Relaxed structures: Ta3Sn

In Ta3Sn, one Sn atom in 8 was replaced by Si or Cd. All runs used one cell of 32 atoms, in which the atoms and the lattice relaxed.

Si substituting for Sn in Ta3Sn (Pm-3n), 1 in 8, relaxed in r2SCAN:
{"group": "Im-3", "cell": {"a": 10.542}, "sites": [["Si", "2a", 0, 0, 0], ["Sn", "6b", 0, 0, 0.5], ["Sn", "8c", 0.25, 0.25, 0.25], ["Ta", "24g", 0, 0.1237, 0.2409], ["Ta", "24g", 0, 0.3752, 0.2507]]}

Si substituting for Sn in Ta3Sn (Pm-3n), 1 in 8, relaxed in PBEsol:
{"group": "Im-3", "cell": {"a": 10.478}, "sites": [["Si", "2a", 0, 0, 0], ["Sn", "6b", 0, 0, 0.5], ["Sn", "8c", 0.25, 0.25, 0.25], ["Ta", "24g", 0, 0.1237, 0.2409], ["Ta", "24g", 0, 0.3753, 0.2508]]}

Si substituting for Sn in Ta3Sn (Pm-3n), 1 in 8, relaxed in r2SCAN+SOC:
{"group": "Im-3", "cell": {"a": 10.539}, "sites": [["Si", "2a", 0, 0, 0], ["Sn", "6b", 0, 0, 0.5], ["Sn", "8c", 0.25, 0.25, 0.25], ["Ta", "24g", 0, 0.1237, 0.2409], ["Ta", "24g", 0, 0.3751, 0.2507]]}

Si substituting for Sn in Ta3Sn (Pm-3n), 1 in 8, relaxed in HSE06:
{"group": "Im-3", "cell": {"a": 10.54}, "sites": [["Si", "2a", 0, 0, 0], ["Sn", "6b", 0, 0, 0.5], ["Sn", "8c", 0.25, 0.25, 0.25], ["Ta", "24g", 0, 0.124, 0.2405], ["Ta", "24g", 0, 0.3754, 0.2508]]}

Cd substituting for Sn in Ta3Sn (Pm-3n), 1 in 8, relaxed in r2SCAN:
{"group": "Im-3", "cell": {"a": 10.584}, "sites": [["Cd", "2a", 0, 0, 0], ["Sn", "6b", 0, 0, 0.5], ["Sn", "8c", 0.25, 0.25, 0.25], ["Ta", "24g", 0, 0.1242, 0.2517], ["Ta", "24g", 0, 0.3743, 0.2487]]}

Cd substituting for Sn in Ta3Sn (Pm-3n), 1 in 8, relaxed in PBEsol:
{"group": "Im-3", "cell": {"a": 10.517}, "sites": [["Cd", "2a", 0, 0, 0], ["Sn", "6b", 0, 0, 0.5], ["Sn", "8c", 0.25, 0.25, 0.25], ["Ta", "24g", 0, 0.1243, 0.2511], ["Ta", "24g", 0, 0.3744, 0.2489]]}

Cd substituting for Sn in Ta3Sn (Pm-3n), 1 in 8, relaxed in r2SCAN+SOC:
{"group": "Im-3", "cell": {"a": 10.581}, "sites": [["Cd", "2a", 0, 0, 0], ["Sn", "6b", 0, 0, 0.5], ["Sn", "8c", 0.25, 0.25, 0.25], ["Ta", "24g", 0, 0.1242, 0.2519], ["Ta", "24g", 0, 0.3742, 0.2487]]}

Cd substituting for Sn in Ta3Sn (Pm-3n), 1 in 8, relaxed in HSE06:
{"group": "Im-3", "cell": {"a": 10.587}, "sites": [["Cd", "2a", 0, 0, 0], ["Sn", "6b", 0, 0, 0.5], ["Sn", "8c", 0.25, 0.25, 0.25], ["Ta", "24g", 0, 0.1237, 0.2547], ["Ta", "24g", 0, 0.3738, 0.2475]]}
